CrV2CN2 (I4/mmm)

This crystal was derived from CrNb2CN2 (I4/mmm; itself made from NbN by substitution) by replacing Nb by V.

Method
We optimised the atoms and lattice with plane-wave PBEsol in our DFT code, keeping the symmetry. We then ran v2-sregTM (VASP) on the result. For comparison we relaxed it with the machine-learned potential PET-OMat-S.

Computing times, on virtual CPUs of a shared AMD EPYC server
Method | k-points | One run
PBEsol (our DFT code) | 12×12×12 | 43 s on 1 CPU
v2-sregTM (VASP) | 12×12×12 | not given
r2SCAN (VASP) | 12×12×12 | not given
HSE06 (VASP) | 7×7×7 | not given
PET-OMat-S | n/a | under 1 s on 1 CPU
PBEsol+DMFT (w2dynamics) | 16×16×16 | not given
One run is the wall time to compute the 6-atom cell from scratch, at fixed geometry with those k-points, plus any analysis of its bands, orbitals and charges, which differs between methods. DMFT's k-points and times are for primitive cells, which can have fewer atoms, and one run covers its bands and all the iterations of its loop.

The formation energy's elemental references include diamond-cubic C. v2-sregTM is a simplified and regularised form of Tao and Mo's meta-GGA. Bulk CrV2CN2 was computed with parallel spins. At its relaxed geometry under PBEsol, the lower of two antiparallel starts ends about 35 meV per magnetic atom lower, so the moment, gap and stability given are not the ground state's.

Structure
The crystal is tetragonal (I4/mmm). Its primitive cell in POSCAR format:
CrV2CN2
1.0
0 -2.8728 0
-2.8728 0 0
1.4364 -1.4364 -6.1721
C N Cr V
1 2 1 2
Direct
0 0 0
0.6664 0.3336 0.6673
0.3336 0.6664 0.3327
0.5 0.5 0
0.8438 0.1562 0.3123
0.1562 0.8438 0.6877

Properties
Property | Method and value
Formation energy (eV/atom) | PBEsol gives −0.744, PET-OMat-S gives −0.655
Spin moment per atom (μB) | PBEsol gives 0.18, v2-sregTM gives 0.19
Volume per atom (Å³) | PBEsol gives 8.49, PET-OMat-S gives 8.75
Bulk modulus (GPa) | PBEsol gives 277, PET-OMat-S gives 265

It has no band gap in PBEsol, and the states at the Fermi level are mainly V d and Cr d. The hybrid HISS in our DFT code has no result, as its electronic state failed the program's own checks. The hybrid HSE06 in our DFT code has no result, as its electronic state failed the program's own checks. Dynamical mean-field theory (PBEsol+DMFT in w2dynamics; U = 5.7 eV and J = 0.7 eV on Cr d; U = 5.8 eV and J = 0.64 eV on V d; a static U of 6 eV on N p) describes the paramagnet at 600 K. Such results depend on U and J, and some true Mott insulators stay metals. The paramagnet is a Fermi liquid. It has a mass enhancement of 1.7 and unscreened d moments of up to 0.8 μB.

Stability
At 0 K, PBEsol finds no imaginary vibration at the zone centre, though PET-OMat-S finds it unstable, with imaginary vibration at the zone centre (down to 143i cm⁻¹).